Relaxed structures: BaSr2CaTe4

In BaSr2CaTe4, every Ca atom was replaced by Mg, Zn or Cd. Each began in the structure of BaSr2CaTe4, and the atoms and the lattice relaxed within its symmetry.

BaSr2CaTe4 (P2/m), relaxed in MS-PBEl (VASP):
{"group": "P2/m", "cell": {"a": 8.317, "b": 4.802, "c": 8.319, "beta": 109.45}, "sites": [["Ba", "1a", 0, 0, 0], ["Ca", "1f", 0, 0.5, 0.5], ["Sr", "1e", 0.5, 0.5, 0], ["Sr", "1g", 0.5, 0, 0.5], ["Te", "2m", 0.2459, 0, 0.7381], ["Te", "2n", 0.2539, 0.5, 0.262]]}

BaSr2CaTe4 (P2/m), relaxed in WC (SIESTA):
{"group": "P2/m", "cell": {"a": 8.104, "b": 4.682, "c": 8.106, "beta": 109.45}, "sites": [["Ba", "1a", 0, 0, 0], ["Ca", "1f", 0, 0.5, 0.5], ["Sr", "1e", 0.5, 0.5, 0], ["Sr", "1g", 0.5, 0, 0.5], ["Te", "2m", 0.2458, 0, 0.7368], ["Te", "2n", 0.2547, 0.5, 0.2637]]}

BaSr2MgTe4 (P2/m), relaxed in MS-PBEl (VASP):
{"group": "P2/m", "cell": {"a": 8.209, "b": 4.718, "c": 8.225, "beta": 109.65}, "sites": [["Ba", "1a", 0, 0, 0], ["Mg", "1e", 0.5, 0.5, 0], ["Sr", "1f", 0, 0.5, 0.5], ["Sr", "1g", 0.5, 0, 0.5], ["Te", "2m", 0.279, 0, 0.7708], ["Te", "2n", 0.2655, 0.5, 0.251]]}

BaSr2MgTe4 (P2/m), relaxed in WC (SIESTA):
{"group": "P2/m", "cell": {"a": 8.011, "b": 4.629, "c": 8.046, "beta": 109.55}, "sites": [["Ba", "1a", 0, 0, 0], ["Mg", "1e", 0.5, 0.5, 0], ["Sr", "1f", 0, 0.5, 0.5], ["Sr", "1g", 0.5, 0, 0.5], ["Te", "2m", 0.2759, 0, 0.7665], ["Te", "2n", 0.2682, 0.5, 0.2507]]}

BaSr2ZnTe4 (P2/m), unstable to distortion according to a learned potential, relaxed in MS-PBEl (VASP):
{"group": "P2/m", "cell": {"a": 8.434, "b": 4.555, "c": 8.524, "beta": 111.93}, "sites": [["Ba", "1a", 0, 0, 0], ["Sr", "1f", 0, 0.5, 0.5], ["Sr", "1g", 0.5, 0, 0.5], ["Te", "2m", 0.3022, 0, 0.7938], ["Te", "2n", 0.2407, 0.5, 0.2765], ["Zn", "1e", 0.5, 0.5, 0]]}

BaSr2ZnTe4 (P2/m), unstable to distortion according to a learned potential, relaxed in WC (SIESTA):
{"group": "P2/m", "cell": {"a": 8.021, "b": 4.492, "c": 8.079, "beta": 109.52}, "sites": [["Ba", "1a", 0, 0, 0], ["Sr", "1f", 0, 0.5, 0.5], ["Sr", "1g", 0.5, 0, 0.5], ["Te", "2m", 0.2953, 0, 0.7857], ["Te", "2n", 0.2626, 0.5, 0.2567], ["Zn", "1e", 0.5, 0.5, 0]]}

BaSr2CdTe4 (P2/m), unstable to distortion according to a learned potential, relaxed in MS-PBEl (VASP):
{"group": "P2/m", "cell": {"a": 8.33, "b": 4.688, "c": 8.407, "beta": 110.96}, "sites": [["Ba", "1a", 0, 0, 0], ["Cd", "1e", 0.5, 0.5, 0], ["Sr", "1f", 0, 0.5, 0.5], ["Sr", "1g", 0.5, 0, 0.5], ["Te", "2m", 0.2868, 0, 0.778], ["Te", "2n", 0.2499, 0.5, 0.267]]}

BaSr2CdTe4 (P2/m), unstable to distortion according to a learned potential, relaxed in WC (SIESTA):
{"group": "P2/m", "cell": {"a": 8.007, "b": 4.611, "c": 8.117, "beta": 109.88}, "sites": [["Ba", "1a", 0, 0, 0], ["Cd", "1e", 0.5, 0.5, 0], ["Sr", "1f", 0, 0.5, 0.5], ["Sr", "1g", 0.5, 0, 0.5], ["Te", "2m", 0.2815, 0, 0.7714], ["Te", "2n", 0.2631, 0.5, 0.2564]]}
